Relaxed structures: CaPdTe

In CaPdTe, every Ca atom was replaced by Mg, Sr or Ba. Each began in the structure of CaPdTe, and the atoms and the lattice relaxed within its symmetry.

CaPdTe (F-43m), relaxed in PBEsol (Quantum ESPRESSO):
{"group": "F-43m", "cell": {"a": 6.58}, "sites": [["Ca", "4a", 0, 0, 0], ["Pd", "4c", 0.25, 0.25, 0.25], ["Te", "4b", 0, 0, 0.5]]}

CaPdTe (F-43m), relaxed in rVV10 (VASP):
{"group": "F-43m", "cell": {"a": 6.732}, "sites": [["Ca", "4a", 0, 0, 0], ["Pd", "4c", 0.25, 0.25, 0.25], ["Te", "4b", 0, 0, 0.5]]}

CaPdTe (F-43m), relaxed in MS1 (VASP):
{"group": "F-43m", "cell": {"a": 6.644}, "sites": [["Ca", "4a", 0, 0, 0], ["Pd", "4c", 0.25, 0.25, 0.25], ["Te", "4b", 0, 0, 0.5]]}

CaPdTe (F-43m), relaxed in r2SCAN0 (VASP):
{"group": "F-43m", "cell": {"a": 6.636}, "sites": [["Ca", "4a", 0, 0, 0], ["Pd", "4c", 0.25, 0.25, 0.25], ["Te", "4b", 0, 0, 0.5]]}

CaPdTe (F-43m), relaxed in HSE06 (VASP):
{"group": "F-43m", "cell": {"a": 6.653}, "sites": [["Ca", "4a", 0, 0, 0], ["Pd", "4c", 0.25, 0.25, 0.25], ["Te", "4b", 0, 0, 0.5]]}

MgPdTe (F-43m), relaxed in rVV10 (VASP):
{"group": "F-43m", "cell": {"a": 6.472}, "sites": [["Mg", "4a", 0, 0, 0], ["Pd", "4c", 0.25, 0.25, 0.25], ["Te", "4b", 0, 0, 0.5]]}

MgPdTe (F-43m), relaxed in MS1 (VASP):
{"group": "F-43m", "cell": {"a": 6.324}, "sites": [["Mg", "4a", 0, 0, 0], ["Pd", "4c", 0.25, 0.25, 0.25], ["Te", "4b", 0, 0, 0.5]]}

MgPdTe (F-43m), relaxed in HSE06 (VASP):
{"group": "F-43m", "cell": {"a": 6.345}, "sites": [["Mg", "4a", 0, 0, 0], ["Pd", "4c", 0.25, 0.25, 0.25], ["Te", "4b", 0, 0, 0.5]]}

SrPdTe (F-43m), relaxed in r2SCAN (VASP):
{"group": "F-43m", "cell": {"a": 6.888}, "sites": [["Pd", "4c", 0.25, 0.25, 0.25], ["Sr", "4a", 0, 0, 0], ["Te", "4b", 0, 0, 0.5]]}

SrPdTe (F-43m), relaxed in PBEsol (Quantum ESPRESSO):
{"group": "F-43m", "cell": {"a": 6.794}, "sites": [["Pd", "4c", 0.25, 0.25, 0.25], ["Sr", "4a", 0, 0, 0], ["Te", "4b", 0, 0, 0.5]]}

SrPdTe (F-43m), relaxed in rVV10 (VASP):
{"group": "F-43m", "cell": {"a": 6.975}, "sites": [["Pd", "4c", 0.25, 0.25, 0.25], ["Sr", "4a", 0, 0, 0], ["Te", "4b", 0, 0, 0.5]]}

SrPdTe (F-43m), relaxed in MS1 (VASP):
{"group": "F-43m", "cell": {"a": 6.872}, "sites": [["Pd", "4c", 0.25, 0.25, 0.25], ["Sr", "4a", 0, 0, 0], ["Te", "4b", 0, 0, 0.5]]}

SrPdTe (F-43m), relaxed in HSE06 (VASP):
{"group": "F-43m", "cell": {"a": 6.884}, "sites": [["Pd", "4c", 0.25, 0.25, 0.25], ["Sr", "4a", 0, 0, 0], ["Te", "4b", 0, 0, 0.5]]}

BaPdTe (F-43m), unstable to distortion according to a learned potential, relaxed in PBEsol (Quantum ESPRESSO):
{"group": "F-43m", "cell": {"a": 7.039}, "sites": [["Ba", "4a", 0, 0, 0], ["Pd", "4c", 0.25, 0.25, 0.25], ["Te", "4b", 0, 0, 0.5]]}

BaPdTe (F-43m), unstable to distortion according to a learned potential, relaxed in rVV10 (VASP):
{"group": "F-43m", "cell": {"a": 7.219}, "sites": [["Ba", "4a", 0, 0, 0], ["Pd", "4c", 0.25, 0.25, 0.25], ["Te", "4b", 0, 0, 0.5]]}

BaPdTe (F-43m), unstable to distortion according to a learned potential, relaxed in MS1 (VASP):
{"group": "F-43m", "cell": {"a": 7.109}, "sites": [["Ba", "4a", 0, 0, 0], ["Pd", "4c", 0.25, 0.25, 0.25], ["Te", "4b", 0, 0, 0.5]]}

BaPdTe (F-43m), unstable to distortion according to a learned potential, relaxed in r2SCAN0 (VASP):
{"group": "F-43m", "cell": {"a": 7.129}, "sites": [["Ba", "4a", 0, 0, 0], ["Pd", "4c", 0.25, 0.25, 0.25], ["Te", "4b", 0, 0, 0.5]]}

BaPdTe (F-43m), unstable to distortion according to a learned potential, relaxed in HSE06 (VASP):
{"group": "F-43m", "cell": {"a": 7.127}, "sites": [["Ba", "4a", 0, 0, 0], ["Pd", "4c", 0.25, 0.25, 0.25], ["Te", "4b", 0, 0, 0.5]]}

SrPdTe (F-43m), held on the lattice of CaPdTe, relaxed in r2SCAN (VASP):
{"group": "F-43m", "cell": {"a": 6.652}, "sites": [["Pd", "4c", 0.25, 0.25, 0.25], ["Sr", "4a", 0, 0, 0], ["Te", "4b", 0, 0, 0.5]]}

SrPdTe (F-43m), held on the lattice of CaPdTe, relaxed in PBEsol (Quantum ESPRESSO):
{"group": "F-43m", "cell": {"a": 6.58}, "sites": [["Pd", "4c", 0.25, 0.25, 0.25], ["Sr", "4a", 0, 0, 0], ["Te", "4b", 0, 0, 0.5]]}

SrPdTe (F-43m), held on the lattice of CaPdTe, relaxed in rVV10 (VASP):
{"group": "F-43m", "cell": {"a": 6.732}, "sites": [["Pd", "4c", 0.25, 0.25, 0.25], ["Sr", "4a", 0, 0, 0], ["Te", "4b", 0, 0, 0.5]]}

SrPdTe (F-43m), held on the lattice of CaPdTe, relaxed in MS1 (VASP):
{"group": "F-43m", "cell": {"a": 6.644}, "sites": [["Pd", "4c", 0.25, 0.25, 0.25], ["Sr", "4a", 0, 0, 0], ["Te", "4b", 0, 0, 0.5]]}

SrPdTe (F-43m), held on the lattice of CaPdTe, relaxed in HSE06 (VASP):
{"group": "F-43m", "cell": {"a": 6.653}, "sites": [["Pd", "4c", 0.25, 0.25, 0.25], ["Sr", "4a", 0, 0, 0], ["Te", "4b", 0, 0, 0.5]]}
